Computed properties of RuNiCuAl3 (Cmcm)

The starting structure is that of RuAl2 (I4/mmm), with 1/2 of the Ru replaced by Cu and 1/4 of the Al replaced by Ni in one ordered arrangement.

How was it computed?
We optimised the atoms and lattice with plane-wave r2SCAN in our DFT code, keeping the symmetry. For comparison we relaxed it with PBEsol (our DFT code) and the machine-learned potential SevenNet-0.

Computing times, on virtual CPUs of a shared Intel Xeon (Granite Rapids) server
Method | k-points | One run
r2SCAN (our DFT code) | 8×8×4 | 78 s on 2 CPUs
r2SCAN (VASP) | 8×8×4 | not given
PBEsol (our DFT code) | 8×8×4 | 1.9 min on 1 CPU
r2SCAN+rVV10 (our DFT code) | 8×8×4 | 4.4 min on 1 CPU
SevenNet-0 | n/a | under 1 s on 1 CPU
One run is the wall time to compute the 12-atom cell from scratch, at fixed geometry with those k-points, plus any analysis of its bands, orbitals and charges, which differs between methods.

A machine-learned potential finds that this structure, once disturbed, distorts and gains at least 92 meV per atom. The properties listed below are for a state with no moment on Ni. The density of states is a broadened average over interpolated bands, and can be 20% or more from the value at the Fermi level itself.

Where are the atoms?
The crystal is orthorhombic (Cmcm). Its primitive cell in extended XYZ format, in Å:
12
Lattice="2.1089 -4.2971 0 2.1089 4.2971 0 0 0 8.5473" pbc="T T T"
Al 2.109 1.39 8.481
Al 2.109 -1.39 0.066
Al 2.109 -3.034 6.41
Al 2.109 1.39 4.34
Al 2.109 -1.39 4.208
Al 2.109 3.034 2.137
Ni 2.109 2.674 6.41
Ni 2.109 -2.674 2.137
Cu 2.109 -0.151 6.41
Cu 2.109 0.151 2.137
Ru 0 0 0
Ru 0 0 4.274

What does the calculation predict?
Formation energy (eV/atom): r2SCAN gives −0.380, PBEsol gives −0.348, SevenNet-0 gives −0.459
Volume per atom (Å³): r2SCAN gives 12.91, PBEsol gives 12.87, SevenNet-0 gives 13.24
Density of states within 0.4 eV of E_F (states/eV per atom): r2SCAN gives 0.42, PBEsol gives 0.45
Highest phonon at Γ (cm⁻¹): PBEsol gives 405, SevenNet-0 gives 366

It has no band gap in r2SCAN.

What is known of its stability?
At 0 K, PBEsol finds it unstable, with imaginary vibration at the zone centre (down to 64i cm⁻¹).